Relaxed structures: Nb

Hydrostatic pressure was applied to Nb. The atoms and the lattice relaxed at each pressure.

Nb (Im-3m), at 12 GPa, relaxed in PBE (ABINIT):
{"group": "Im-3m", "cell": {"a": 3.242}, "sites": [["Nb", "2a", 0, 0, 0]]}

Nb (Im-3m), at 12 GPa, relaxed in r2SCAN (GPAW):
{"group": "Im-3m", "cell": {"a": 3.234}, "sites": [["Nb", "2a", 0, 0, 0]]}
